Relaxed structures: Ni3Fe

A uniaxial stress strained Ni3Fe along [0001]. Positive strain is tensile. Indices refer to the conventional cell of the ordered crystal (R-3m). On the cubic axes of the simpler crystal in which Fe and Ni aren't told apart, [0001] is of the type <111>. The atoms and the rest of the lattice relaxed, so that the only stress is the imposed one.

Ni3Fe (R-3m), -1.2% uniaxial strain along [0001], spin-polarized, relaxed in PBEsol (Quantum ESPRESSO):
{"group": "R-3m", "cell": {"a": 2.467, "c": 23.894}, "sites": [["Fe", "3a", 0, 0, 0], ["Ni", "3b", 0, 0, 0.5], ["Ni", "6c", 0, 0, 0.2501]]}

Ni3Fe (R-3m), -2.4% uniaxial strain along [0001], spin-polarized, relaxed in PBEsol (Quantum ESPRESSO):
{"group": "R-3m", "cell": {"a": 2.474, "c": 23.604}, "sites": [["Fe", "3a", 0, 0, 0], ["Ni", "3b", 0, 0, 0.5], ["Ni", "6c", 0, 0, 0.2501]]}

Ni3Fe (R-3m), -3.6% uniaxial strain along [0001], spin-polarized, relaxed in PBEsol (Quantum ESPRESSO):
{"group": "R-3m", "cell": {"a": 2.482, "c": 23.313}, "sites": [["Fe", "3a", 0, 0, 0], ["Ni", "3b", 0, 0, 0.5], ["Ni", "6c", 0, 0, 0.2501]]}

Ni3Fe (R-3m), -3.6% uniaxial strain along [0001], other dimensions held, spin-polarized, relaxed in PBEsol (Quantum ESPRESSO):
{"group": "R-3m", "cell": {"a": 2.46, "c": 23.313}, "sites": [["Fe", "3a", 0, 0, 0], ["Ni", "3b", 0, 0, 0.5], ["Ni", "6c", 0, 0, 0.2501]]}
